TaNb3Sn8 (P422)

This crystal was built from TaSn2 (I4/mcm) by replacing 75% of the Ta by Nb in an ordered pattern.

Structure relaxed by r2SCAN in a DFT program. Relaxed separately: the hybrid HSE06 and PBEsol.

Computing times, on virtual CPUs of a shared AMD EPYC server
Method | k-points | One run
r2SCAN | 5×4×4 | 70 s on 1 CPU
PBEsol | 5×4×4 | 40 s on 1 CPU
r2SCAN+rVV10 | 5×4×4 | 55 s on 1 CPU
HSE06 | 5×4×4 | 97 s on 4 CPUs
One run is the wall time to compute the 12-atom cell from scratch, at fixed geometry with those k-points, plus any analysis of its bands, orbitals and charges, which differs between methods.

r2SCAN: This metal's shear constants change too much with the k-mesh or smearing to give. HSE06 tends to make a metal's bands too wide and its moments too large, so a GGA is often nearer to measurement. The density of states is a broadened average over interpolated bands, and can be 20% or more from the value at the Fermi level itself.

The crystal is tetragonal (P422). Its primitive cell in POSCAR format:
TaNb3Sn8
1.0
0 0 -5.5746
0 6.9475 0
6.9475 0 0
Sn Nb Ta
8 3 1
Direct
0.0014 0.1604 0.6604
0.4986 0.6604 0.1604
0.4986 0.3396 0.8396
0.0014 0.8396 0.3396
0.4986 0.1604 0.3396
0.0014 0.6604 0.8396
0.0014 0.3396 0.1604
0.4986 0.8396 0.6604
0.25 0 0
0.75 0.5 0.5
0.75 0 0
0.25 0.5 0.5

At 0 K, PBEsol finds no imaginary vibration at the zone centre.

Property | Method and value
Formation energy (eV/atom) | r2SCAN gives −0.051, HSE06 gives −0.108, PBEsol gives −0.149
Volume per atom (Å³) | r2SCAN gives 22.42, HSE06 gives 22.15, PBEsol gives 21.85
Bulk modulus (GPa) | r2SCAN gives 105, HSE06 gives 110, PBEsol gives 109
Density of states within 0.4 eV of E_F (states/eV per atom) | r2SCAN gives 0.54, HSE06 gives 0.45, PBEsol gives 0.60
Shear modulus (GPa) | PBEsol gives 57
Debye temperature from elasticity (K) | PBEsol gives 299

It has no band gap in r2SCAN, and the states at the Fermi level are mainly Sn p and Nb d. It has none in HSE06 either.